Relaxed structures: MgCl2

One point defect at a time was put into MgCl2: Cl vacancy; Li interstitial. The perfect cell has 36 atoms. Its lattice was held, and the atoms relaxed.

A neutral Cl vacancy in MgCl2 (R-3m), 36-atom cell, spin-polarized, relaxed in PBE+D3(BJ) (VASP):
35
Lattice="-5.4242 -5.2194 5.8536 -5.4242 5.2194 -5.8536 5.4242 -7.3072 -5.8536" pbc="T T T"
Cl -1.792 -5.176 -7.227
Cl 1.792 -5.176 -7.227
Cl -3.58 -2.092 -7.228
Mg -1.8 -7.291 -5.863
Mg 1.8 -7.291 -5.863
Mg -3.617 -4.175 -5.851
Mg -3.606 2.074 -5.862
Mg 0 -4.099 -5.835
Mg -1.748 -1.081 -5.835
Cl -3.621 -6.27 -4.484
Cl 3.621 -6.27 -4.484
Cl 0 -6.244 -4.49
Cl -5.424 -3.126 -4.487
Cl -3.607 -0.008 -4.493
Cl -5.424 3.128 -4.489
Cl -1.831 -3.144 -4.432
Cl 1.831 -3.144 -4.432
Cl 0 -10.436 -1.378
Cl -1.844 -7.312 -1.374
Cl -7.204 -4.214 -1.375
Cl -3.645 -4.214 -1.375
Cl 0 -4.179 -1.383
Cl -9.029 -1.046 -1.382
Cl -5.424 -1.038 -1.385
Cl -1.819 -1.046 -1.382
Mg -1.807 -9.395 0.002
Mg -3.676 -6.301 0.019
Mg 0 -6.263 -0.012
Mg -5.424 -3.13 -0.002
Mg -1.818 -3.145 -0.008
Mg 0 -0.009 -0.016
Cl -5.424 -5.198 1.417
Cl -1.817 -5.227 1.36
Cl -7.231 -2.083 1.362
Cl -3.617 -2.083 1.362

A neutral Li interstitial in MgCl2 (R-3m), 36-atom cell, relaxed in PBE+D3(BJ) (VASP):
{"group": "C2/m", "cell": {"a": 15.685, "b": 10.848, "c": 11.892, "beta": 128.17}, "sites": [["Cl", "4i", 0.0628, 0.5, 0.191], ["Cl", "4i", 0.064, 0, 0.6951], ["Cl", "4i", 0.1852, 0.5, 0.5537], ["Cl", "4i", 0.1928, 0, 0.0618], ["Cl", "8j", 0.0592, 0.3371, 0.6908], ["Cl", "8j", 0.0604, 0.1651, 0.1908], ["Cl", "8j", 0.1862, 0.1677, 0.5546], ["Cl", "8j", 0.189, 0.3315, 0.059], ["Li", "2d", 0, 0.5, 0.5], ["Mg", "4i", 0.1212, 0, 0.3735], ["Mg", "4i", 0.1247, 0.5, 0.8828], ["Mg", "8j", 0.1264, 0.1642, 0.8787], ["Mg", "8j", 0.1272, 0.3314, 0.3699]]}
